Relaxed structures: Cd2AsI

In a sheet of Cd2AsI, every As atom was replaced by P, Sb or Bi. Each began in the structure of Cd2AsI, and the atoms and the in-plane lattice relaxed within its symmetry.

A sheet of Cd2AsI, relaxed in PBE (VASP):
4
Lattice="4.5553 0 0 -2.2776 3.945 0 0 0 17.2589" pbc="T T F"
I 0 0 6.519
Cd 2.278 1.315 8.073
Cd 0 0 10.703
As 2.278 1.315 10.657

A sheet of Cd2PI, relaxed in PBE (VASP):
4
Lattice="4.4201 0 0 -2.21 3.8279 0 0 0 17.0002" pbc="T T F"
I 0 0 6.39
Cd 2.21 1.276 8.012
P 2.21 1.276 10.494
Cd 0 0 10.605

A sheet of Cd2SbI, relaxed in PBE (VASP):
4
Lattice="4.8116 0 0 -2.4058 4.1669 0 0 0 17.3366" pbc="T T F"
I 0 0 6.629
Cd 2.406 1.389 8.045
Cd 0 0 10.823
Sb 2.406 1.389 10.804

A sheet of Cd2BiI, relaxed in PBE (VASP):
4
Lattice="4.9336 0 0 -2.4668 4.2726 0 0 0 17.4312" pbc="T T F"
I 0 0 6.76
Cd 2.467 1.424 8.138
Cd 0 0 10.639
Bi 2.467 1.424 10.989

A sheet of Cd2PI, held on the lattice of Cd2AsI, relaxed in PBE (VASP):
4
Lattice="4.5552 0 0 -2.2776 3.945 0 0 0 17.2589" pbc="T T F"
I 0 0 6.56
Cd 2.278 1.315 8.115
P 2.278 1.315 10.6
Cd 0 0 10.677
